Relaxed structures: Cd2SeTe

The Se and Te atoms of Cd2SeTe were arranged in different patterns on the sites that they share. All patterns used one cell of 12 atoms with 6 of these sites, and the atoms and the lattice relaxed.

Cd2SeTe (C222), C222 order, relaxed in r2SCAN (VASP):
{"group": "C222", "cell": {"a": 6.345, "b": 19.032, "c": 6.348}, "sites": [["Cd", "4k", 0.25, 0.25, 0.7777], ["Cd", "8l", 0.233, 0.4166, 0.2551], ["Se", "2c", 0, 0.5, 0.5], ["Se", "4g", 0, 0.3351, 0], ["Te", "2a", 0, 0, 0], ["Te", "4h", 0, 0.1688, 0.5]]}

Cd2SeTe (C222), C222 order, relaxed in PBEsol (VASP):
{"group": "C222", "cell": {"a": 6.29, "b": 18.849, "c": 6.293}, "sites": [["Cd", "4k", 0.25, 0.25, 0.7775], ["Cd", "8l", 0.2333, 0.4166, 0.2551], ["Se", "2c", 0, 0.5, 0.5], ["Se", "4g", 0, 0.3352, 0], ["Te", "2a", 0, 0, 0], ["Te", "4h", 0, 0.1689, 0.5]]}

Cd2SeTe (C222), C222 order, relaxed in PBE+D3 (SIESTA):
{"group": "C222", "cell": {"a": 6.331, "b": 18.999, "c": 6.329}, "sites": [["Cd", "4k", 0.25, 0.25, 0.7805], ["Cd", "8l", 0.2336, 0.4166, 0.2563], ["Se", "2c", 0, 0.5, 0.5], ["Se", "4g", 0, 0.3358, 0], ["Te", "2a", 0, 0, 0], ["Te", "4h", 0, 0.1695, 0.5]]}

Cd2SeTe (C222), P-4m2 order, relaxed in r2SCAN (VASP):
{"group": "C222", "cell": {"a": 6.358, "b": 6.359, "c": 6.329}, "sites": [["Cd", "4k", 0.25, 0.25, 0.2324], ["Se", "2b", 0, 0.5, 0], ["Te", "2d", 0, 0, 0.5]]}

Cd2SeTe (C222), P-4m2 order, relaxed in PBEsol (VASP):
{"group": "C222", "cell": {"a": 6.297, "b": 6.301, "c": 6.279}, "sites": [["Cd", "4k", 0.25, 0.25, 0.2328], ["Se", "2b", 0, 0.5, 0], ["Te", "2d", 0, 0, 0.5]]}

Cd2SeTe (C222), P-4m2 order, relaxed in PBE+D3 (SIESTA):
{"group": "C222", "cell": {"a": 6.349, "b": 6.35, "c": 6.304}, "sites": [["Cd", "4k", 0.25, 0.25, 0.268], ["Se", "2c", 0, 0.5, 0.5], ["Te", "2a", 0, 0, 0]]}

Cd2SeTe (C2), relaxed in r2SCAN (VASP):
{"group": "C2", "cell": {"a": 6.359, "b": 18.978, "c": 6.357, "beta": 90.02}, "sites": [["Cd", "4c", 0.2401, 0.4208, 0.7624], ["Cd", "4c", 0.243, 0.5874, 0.2397], ["Cd", "4c", 0.2495, 0.7419, 0.7447], ["Se", "2a", 0, 0.1657, 0], ["Se", "2a", 0, 0.5048, 0], ["Se", "2b", 0, 0.6633, 0.5], ["Te", "2a", 0, 0.8304, 0], ["Te", "2b", 0, 0.0036, 0.5], ["Te", "2b", 0, 0.3322, 0.5]]}

Cd2SeTe (C2), relaxed in PBEsol (VASP):
{"group": "C2", "cell": {"a": 6.301, "b": 18.815, "c": 6.3, "beta": 90.02}, "sites": [["Cd", "4c", 0.2402, 0.4207, 0.7624], ["Cd", "4c", 0.2434, 0.5873, 0.2397], ["Cd", "4c", 0.2494, 0.7421, 0.7446], ["Se", "2a", 0, 0.1658, 0], ["Se", "2a", 0, 0.5047, 0], ["Se", "2b", 0, 0.6633, 0.5], ["Te", "2a", 0, 0.8304, 0], ["Te", "2b", 0, 0.0034, 0.5], ["Te", "2b", 0, 0.3323, 0.5]]}

Cd2SeTe (C2), relaxed in PBE+D3 (SIESTA):
{"group": "C2", "cell": {"a": 6.351, "b": 18.927, "c": 6.338, "beta": 90.03}, "sites": [["Cd", "4c", 0.2402, 0.4209, 0.7638], ["Cd", "4c", 0.244, 0.5874, 0.239], ["Cd", "4c", 0.2494, 0.7417, 0.743], ["Se", "2a", 0, 0.1661, 0], ["Se", "2a", 0, 0.5051, 0], ["Se", "2b", 0, 0.6628, 0.5], ["Te", "2a", 0, 0.8299, 0], ["Te", "2b", 0, 0.0035, 0.5], ["Te", "2b", 0, 0.3325, 0.5]]}
